Relaxed structures: CdTeMoO6

Sheets with different numbers of (001) layers were taken from layered CdTeMoO6, stacked as in the bulk. Each sheet stands free in vacuum, and its atoms and in-plane lattice relaxed.

CdTeMoO6 (P-421m), relaxed in PBE+D3(BJ) (VASP):
{"group": "P-42_1m", "cell": {"a": 5.297, "c": 9.077}, "sites": [["Cd", "2b", 0, 0, 0.5], ["Mo", "2c", 0, 0.5, 0.8177], ["O", "4e", 0.1825, 0.3175, 0.9338], ["O", "4e", 0.1946, 0.6946, 0.3733], ["O", "4e", 0.2174, 0.7174, 0.7165], ["Te", "2c", 0, 0.5, 0.2365]]}

A sheet of CdTeMoO6 (P-421m), 1 layer, relaxed in PBE+D3(BJ) (VASP):
18
Lattice="5.2863 0 0 0 5.2863 0 0 0 20.8749" pbc="T T F"
O 3.617 0.974 6.48
O 1.67 4.313 6.48
Mo 2.643 0 7.512
Te 0 2.643 8.043
O 1.485 1.158 8.429
O 3.801 4.128 8.429
O 4.261 1.618 9.291
O 1.025 3.669 9.291
Cd 0 0 10.437
Cd 2.643 2.643 10.437
O 1.618 1.025 11.584
O 3.669 4.261 11.584
O 4.128 1.485 12.446
O 1.158 3.801 12.446
Te 2.643 0 12.832
Mo 0 2.643 13.363
O 0.974 1.67 14.395
O 4.313 3.617 14.395

A sheet of CdTeMoO6 (P-421m), 2 layers, relaxed in PBE+D3(BJ) (VASP):
36
Lattice="5.2906 0 0 0 5.2906 0 0 0 29.9526" pbc="T T F"
O 3.618 0.973 6.465
O 1.672 4.317 6.465
Mo 2.645 0 7.498
Te 0 2.645 8.026
O 1.486 1.159 8.414
O 3.804 4.131 8.414
O 4.264 1.619 9.272
O 1.026 3.672 9.272
Cd 0 0 10.418
Cd 2.645 2.645 10.418
O 1.616 1.029 11.57
O 3.674 4.262 11.57
O 4.141 1.495 12.393
O 1.15 3.795 12.393
Te 2.645 0 12.815
Mo 0 2.645 13.314
O 0.967 1.678 14.366
O 4.323 3.613 14.366
O 3.613 0.967 15.587
O 1.678 4.323 15.587
Mo 2.645 0 16.639
Te 0 2.645 17.138
O 1.495 1.15 17.56
O 3.795 4.141 17.56
O 4.262 1.616 18.382
O 1.029 3.674 18.382
Cd 0 0 19.534
Cd 2.645 2.645 19.534
O 1.619 1.026 20.681
O 3.672 4.264 20.681
O 4.131 1.486 21.539
O 1.159 3.804 21.539
Te 2.645 0 21.927
Mo 0 2.645 22.455
O 0.973 1.672 23.488
O 4.317 3.618 23.488
